Relaxed structures: Ga3Al3P2As4

In Ga3Al3P2As4, one Ga atom in 6 (next to 3 As and 1 P) was replaced by Si, Ge or Sn. All runs used one cell of 24 atoms, in which the atoms and the lattice relaxed.

Ga3Al3P2As4 (Pmm2), relaxed in PBEsol:
{"group": "Pmm2", "cell": {"a": 3.956, "b": 11.877, "c": 5.589}, "sites": [["Al", "1b", 0, 0.5, 0.9888], ["Al", "2h", 0.5, 0.3371, 0.505], ["As", "2g", 0, 0.3335, 0.2487], ["As", "2h", 0.5, 0.1656, 0.7501], ["Ga", "1c", 0.5, 0, 0.4897], ["Ga", "2g", 0, 0.1612, 0.0058], ["P", "1a", 0, 0, 0.2522], ["P", "1d", 0.5, 0.5, 0.7502]]}

Si substituting for Ga (next to 3 As and 1 P) in Ga3Al3P2As4 (Pmm2), 1 in 6, relaxed in r2SCAN:
24
Lattice="-3.9675 -0.0015 -5.5409 3.9675 -0.0015 -5.5409 0 -11.9226 -0.0034" pbc="T T T"
Ga 0 -10.01 -11.063
Si 0 -1.926 -11.022
As 0 -7.937 -9.728
As 0 -3.933 -9.713
P 0 -0.067 -9.698
Al -1.978 -7.9 -8.305
Al 1.978 -7.9 -8.305
Al -2.006 -4.013 -8.276
Al 2.006 -4.013 -8.276
As -1.974 -9.951 -6.949
As 1.974 -9.951 -6.949
P -1.976 -5.958 -6.941
P 1.976 -5.958 -6.941
As -2.018 -1.976 -6.874
As 2.018 -1.976 -6.874
Al 0 -5.97 -5.613
Ga 0 -9.992 -5.518
Ga 0 -1.935 -5.469
As 0 -7.945 -4.171
As 0 -3.99 -4.161
P 0 -11.921 -4.149
Ga -1.96 -0.008 -2.823
Ga 1.96 -0.008 -2.823
Al 0 -5.951 -0.084

Si substituting for Ga (next to 3 As and 1 P) in Ga3Al3P2As4 (Pmm2), 1 in 6, relaxed in PBEsol:
24
Lattice="-3.9574 -0.0013 -5.5319 3.9574 -0.0013 -5.5319 0 -11.9294 -0.0029" pbc="T T T"
Ga 0 -10.021 -11.046
Si 0 -1.923 -11.002
As 0 -7.947 -9.719
As 0 -3.93 -9.698
P 0 -0.064 -9.68
Al -1.973 -7.903 -8.289
Al 1.973 -7.903 -8.289
Al -2.005 -4.017 -8.258
Al 2.005 -4.017 -8.258
As -1.968 -9.958 -6.938
As 1.968 -9.958 -6.938
P -1.97 -5.962 -6.929
P 1.97 -5.962 -6.929
As -2.014 -1.973 -6.866
As 2.014 -1.973 -6.866
Al 0 -5.978 -5.602
Ga 0 -10 -5.505
Ga 0 -1.933 -5.452
As 0 -7.954 -4.165
As 0 -3.994 -4.161
P 0 -11.926 -4.143
Ga -1.953 -0.006 -2.819
Ga 1.953 -0.006 -2.819
Al 0 -5.952 -0.085

Ge substituting for Ga (next to 3 As and 1 P) in Ga3Al3P2As4 (Pmm2), 1 in 6, relaxed in r2SCAN (doubtful):
24
Lattice="-3.9707 0.0046 -5.6016 3.9707 0.0046 -5.6016 0 -11.9726 0.0096" pbc="T T T"
Ga 0 -9.998 -11.17
Ge 0 -1.937 -11.156
P 0 -11.896 -9.785
As 0 -7.963 -9.796
As 0 -4.076 -9.779
Al -1.981 -7.928 -8.37
Al 1.981 -7.928 -8.37
Al -1.989 -4.052 -8.364
Al 1.989 -4.052 -8.364
As -1.985 -9.971 -6.997
As 1.985 -9.971 -6.997
P -1.989 -5.99 -6.99
P 1.989 -5.99 -6.99
As -1.937 -1.974 -7.036
As 1.937 -1.974 -7.036
Al 0 -5.988 -5.658
Ga 0 -10.026 -5.564
Ga 0 -1.931 -5.545
P 0 -11.962 -4.182
As 0 -7.972 -4.198
As 0 -3.997 -4.2
Ga -1.987 -11.946 -2.852
Ga 1.987 -11.946 -2.852
Al 0 -6.018 -0.059

Ge substituting for Ga (next to 3 As and 1 P) in Ga3Al3P2As4 (Pmm2), 1 in 6, relaxed in PBEsol:
24
Lattice="-3.9644 0.004 -5.588 3.9644 0.004 -5.588 0 -11.9296 0.0085" pbc="T T T"
Ga 0 -9.976 -11.15
Ge 0 -1.926 -11.14
P 0 -11.883 -9.76
As 0 -7.94 -9.784
As 0 -4.025 -9.768
Al -1.977 -7.898 -8.354
Al 1.977 -7.898 -8.354
Al -1.988 -4.034 -8.341
Al 1.988 -4.034 -8.341
As -1.977 -9.94 -6.982
As 1.977 -9.94 -6.982
P -1.98 -5.966 -6.977
P 1.98 -5.966 -6.977
As -1.933 -1.965 -7.002
As 1.933 -1.965 -7.002
Al 0 -5.969 -5.649
Ga 0 -9.994 -5.549
Ga 0 -1.923 -5.512
P 0 -11.917 -4.165
As 0 -7.947 -4.191
As 0 -3.984 -4.189
Ga -1.98 -11.908 -2.845
Ga 1.98 -11.908 -2.845
Al 0 -5.99 -0.073

Sn substituting for Ga (next to 3 As and 1 P) in Ga3Al3P2As4 (Pmm2), 1 in 6, relaxed in r2SCAN:
24
Lattice="-3.9801 -0.0022 -5.6324 3.9801 -0.0022 -5.6324 0 -12.0501 -0.0047" pbc="T T T"
Ga 0 -10.028 -11.23
Sn 0 -1.971 -11.188
P 0 -11.88 -9.781
As 0 -8.022 -9.842
As 0 -4.228 -9.795
Al -1.994 -7.987 -8.427
Al 1.994 -7.987 -8.427
As -1.881 -2.002 -7.155
As 1.881 -2.002 -7.155
As -1.998 -10.029 -7.035
As 1.998 -10.029 -7.035
P -1.996 -6.05 -7.034
P 1.996 -6.05 -7.034
Al 0 -6.042 -5.701
Ga 0 -10.087 -5.606
Ga 0 -1.949 -5.577
P 0 -12.039 -4.235
As 0 -8.027 -4.234
As 0 -4.034 -4.248
Ga -1.969 -11.984 -2.873
Ga 1.969 -11.984 -2.873
Al -1.968 -4.123 -2.788
Al 1.968 -4.123 -2.788
Al 0 -6.105 -0.08

Sn substituting for Ga (next to 3 As and 1 P) in Ga3Al3P2As4 (Pmm2), 1 in 6, relaxed in PBEsol:
24
Lattice="-3.9739 -0.0024 -5.6205 3.9739 -0.0024 -5.6205 0 -12.0328 -0.0051" pbc="T T T"
Ga 0 -10.021 -11.208
Sn 0 -1.969 -11.164
P 0 -11.871 -9.76
As 0 -8.016 -9.822
As 0 -4.218 -9.776
Al -1.992 -7.974 -8.409
Al 1.992 -7.974 -8.409
As -1.875 -1.996 -7.138
As 1.875 -1.996 -7.138
As -1.994 -10.017 -7.021
As 1.994 -10.017 -7.021
P -1.991 -6.041 -7.019
P 1.991 -6.041 -7.019
Al 0 -6.033 -5.69
Ga 0 -10.076 -5.595
Ga 0 -1.94 -5.557
P 0 -12.019 -4.224
As 0 -8.019 -4.23
As 0 -4.025 -4.244
Ga -1.963 -11.967 -2.869
Ga 1.963 -11.967 -2.869
Al -1.961 -4.116 -2.779
Al 1.961 -4.116 -2.779
Al 0 -6.098 -0.085
